Relaxed structures: Mg4RhAu2Ag

One point defect at a time was put into Mg4RhAu2Ag: Rh-on-Mg antisite (next to 3 Ag, 4 Au, 6 Mg and 1 Rh); Mg vacancy (next to 1 Ag, 4 Au, 6 Mg and 3 Rh); Au vacancy. The perfect cell has 32 atoms. Its lattice was held, and the atoms relaxed.

A neutral Rh-on-Mg antisite (next to 3 Ag, 4 Au, 6 Mg and 1 Rh) in Mg4RhAu2Ag (R-3m), 32-atom cell, relaxed in r2SCAN:
{"group": "R3m", "cell": {"a": 9.087, "c": 22.489}, "sites": [["Ag", "3a", 0, 0, 0.5038], ["Ag", "9b", 0.0042, 0.5021, 0.4981], ["Au", "3a", 0, 0, 0.2554], ["Au", "3a", 0, 0, 0.7506], ["Au", "9b", 0.0047, 0.5023, 0.2491], ["Au", "9b", 0.0053, 0.5026, 0.7484], ["Mg", "3a", 0, 0, 0.3746], ["Mg", "3a", 0, 0, 0.6297], ["Mg", "3a", 0, 0, 0.8807], ["Mg", "9b", 0.0036, 0.5018, 0.1203], ["Mg", "9b", 0.0039, 0.5019, 0.6276], ["Mg", "9b", 0.0125, 0.5062, 0.8761], ["Mg", "9b", 0.1667, 0.3335, 0.705], ["Rh", "3a", 0, 0, 0.0052], ["Rh", "3a", 0, 0, 0.1286], ["Rh", "9b", 0.0009, 0.5005, 0.999]]}

A neutral Rh-on-Mg antisite (next to 3 Ag, 4 Au, 6 Mg and 1 Rh) in Mg4RhAu2Ag (R-3m), 32-atom cell, relaxed in PBEsol:
{"group": "R3m", "cell": {"a": 9.054, "c": 22.394}, "sites": [["Ag", "3a", 0, 0, 0.5043], ["Ag", "9b", 0.0046, 0.5023, 0.4979], ["Au", "3a", 0, 0, 0.2557], ["Au", "3a", 0, 0, 0.751], ["Au", "9b", 0.0053, 0.5027, 0.2491], ["Au", "9b", 0.0069, 0.5035, 0.7482], ["Mg", "3a", 0, 0, 0.3752], ["Mg", "3a", 0, 0, 0.6297], ["Mg", "3a", 0, 0, 0.8808], ["Mg", "9b", 0.0005, 0.5003, 0.3719], ["Mg", "9b", 0.0042, 0.5021, 0.6272], ["Mg", "9b", 0.0044, 0.5022, 0.1205], ["Mg", "9b", 0.0131, 0.5066, 0.8756], ["Rh", "3a", 0, 0, 0.0061], ["Rh", "3a", 0, 0, 0.129], ["Rh", "9b", 0.0016, 0.5008, 0.9989]]}

A neutral Mg vacancy (next to 1 Ag, 4 Au, 6 Mg and 3 Rh) in Mg4RhAu2Ag (R-3m), 32-atom cell, relaxed in r2SCAN:
{"group": "R3m", "cell": {"a": 9.087, "c": 22.489}, "sites": [["Ag", "3a", 0, 0, 0.8837], ["Ag", "9b", 0.0053, 0.5026, 0.0033], ["Au", "3a", 0, 0, 0.2553], ["Au", "3a", 0, 0, 0.7552], ["Au", "9b", 0.0125, 0.5062, 0.2536], ["Au", "9b", 0.1679, 0.3358, 0.0875], ["Mg", "3a", 0, 0, 0.1311], ["Mg", "3a", 0, 0, 0.3836], ["Mg", "3a", 0, 0, 0.6281], ["Mg", "9b", 0.0039, 0.502, 0.875], ["Mg", "9b", 0.0184, 0.5092, 0.6254], ["Mg", "9b", 0.1682, 0.3364, 0.4663], ["Mg", "9b", 0.1704, 0.3408, 0.7148], ["Rh", "3a", 0, 0, 0.5046], ["Rh", "9b", 0.1673, 0.3346, 0.8362]]}

A neutral Mg vacancy (next to 1 Ag, 4 Au, 6 Mg and 3 Rh) in Mg4RhAu2Ag (R-3m), 32-atom cell, relaxed in PBEsol:
{"group": "R3m", "cell": {"a": 9.054, "c": 22.394}, "sites": [["Ag", "3a", 0, 0, 0.8837], ["Ag", "9b", 0.0054, 0.5027, 0.0032], ["Au", "3a", 0, 0, 0.2553], ["Au", "3a", 0, 0, 0.7559], ["Au", "9b", 0.0121, 0.506, 0.253], ["Au", "9b", 0.1682, 0.3364, 0.0879], ["Mg", "3a", 0, 0, 0.1307], ["Mg", "3a", 0, 0, 0.3832], ["Mg", "3a", 0, 0, 0.6287], ["Mg", "9b", 0.0043, 0.5021, 0.8755], ["Mg", "9b", 0.0195, 0.5098, 0.6256], ["Mg", "9b", 0.1683, 0.3366, 0.4659], ["Mg", "9b", 0.1702, 0.3405, 0.7145], ["Rh", "3a", 0, 0, 0.5049], ["Rh", "9b", 0.1669, 0.3337, 0.8363]]}

A neutral Au vacancy in Mg4RhAu2Ag (R-3m), 32-atom cell, relaxed in r2SCAN:
{"group": "R3m", "cell": {"a": 9.087, "c": 22.489}, "sites": [["Ag", "3a", 0, 0, 0.5006], ["Ag", "9b", 0.0036, 0.5018, 0.4983], ["Au", "3a", 0, 0, 0.7513], ["Au", "9b", 0.0011, 0.5005, 0.2506], ["Au", "9b", 0.1674, 0.3348, 0.0828], ["Mg", "3a", 0, 0, 0.1197], ["Mg", "3a", 0, 0, 0.3647], ["Mg", "3a", 0, 0, 0.6281], ["Mg", "3a", 0, 0, 0.8794], ["Mg", "9b", 0.0036, 0.5018, 0.122], ["Mg", "9b", 0.0097, 0.5048, 0.8807], ["Mg", "9b", 0.1677, 0.3355, 0.7048], ["Mg", "9b", 0.169, 0.3379, 0.9612], ["Rh", "3a", 0, 0, 0.9987], ["Rh", "9b", 0.17, 0.34, 0.3352]]}

A neutral Au vacancy in Mg4RhAu2Ag (R-3m), 32-atom cell, relaxed in PBEsol:
{"group": "R3m", "cell": {"a": 9.054, "c": 22.394}, "sites": [["Ag", "3a", 0, 0, 0.5007], ["Ag", "9b", 0.0046, 0.5023, 0.4981], ["Au", "3a", 0, 0, 0.751], ["Au", "9b", 0.0011, 0.5006, 0.2508], ["Au", "9b", 0.1674, 0.3348, 0.0826], ["Mg", "3a", 0, 0, 0.1204], ["Mg", "3a", 0, 0, 0.3649], ["Mg", "3a", 0, 0, 0.6278], ["Mg", "3a", 0, 0, 0.8792], ["Mg", "9b", 0.0039, 0.502, 0.1224], ["Mg", "9b", 0.0107, 0.5054, 0.8804], ["Mg", "9b", 0.1679, 0.3357, 0.705], ["Mg", "9b", 0.1694, 0.3389, 0.9608], ["Rh", "3a", 0, 0, 0.9988], ["Rh", "9b", 0.1703, 0.3406, 0.3354]]}
